Sr2SiCO6 (R32)

Sr2SiCO6 was derived from Ca2SiCO6 (R32; itself made from CaCO3 by substitution) by replacing Ca by Sr.

How was it computed?
Structure relaxed by PBE in the program VASP. Also run on that structure: the hybrid HSE06@PBE (GPAW) and mBJ (VASP). Relaxed separately: the machine-learned potential SevenNet-l3i5+D3(BJ).

Computing times, on virtual CPUs of a shared server
Method | k-points | One run
PBE (VASP) | 6×6×6 | not given
mBJ (VASP) | 6×6×6 | not given
HSE06@PBE (GPAW) | 3×3×3 | 2.8 min on 4 CPUs
SevenNet-l3i5+D3(BJ) | n/a | under 1 s on 1 CPU
One run is the wall time to compute the 10-atom cell from scratch, at fixed geometry with those k-points, plus any analysis of its bands, orbitals and charges, which differs between methods.

The formation energy's elemental references include diamond-cubic C.

What does the calculation predict?
Band gap (eV): PBE gives 3.33, HSE06@PBE gives 5.13, mBJ gives 6.07
Formation energy (eV/atom): PBE gives −2.490, SevenNet-l3i5+D3(BJ) gives −2.521
Volume per atom (Å³): PBE gives 15.84, SevenNet-l3i5+D3(BJ) gives 15.38
Bulk modulus (GPa): SevenNet-l3i5+D3(BJ) gives 59
Harmonic-mean electron mass (m_e): PBE gives 0.674

In PBE the gap is indirect; the valence edge is mainly O p; the conduction edge is mainly O s and O p.

What is known of its stability?
At 0 K, SevenNet-l3i5+D3(BJ) finds a vibration that is very soft or unstable.

Where are the atoms?
data_Sr2SiCO6
_symmetry_space_group_name_H-M 'R32'
_symmetry_Int_Tables_number 155
_cell_length_a 5.485
_cell_length_b 5.485
_cell_length_c 18.242
_cell_angle_alpha 90
_cell_angle_beta 90
_cell_angle_gamma 120
loop_
_atom_site_label
_atom_site_fract_x
_atom_site_fract_y
_atom_site_fract_z
C1 0 0 0.5
O1 0 0.7117 0
O2 0 0.238 0.5
Si1 0 0 0
Sr1 0 0 0.2481

Sr has 6 O at 2.51 to 2.60 Å; Si has 3 O at 1.58 Å; C has 3 O at 1.31 Å.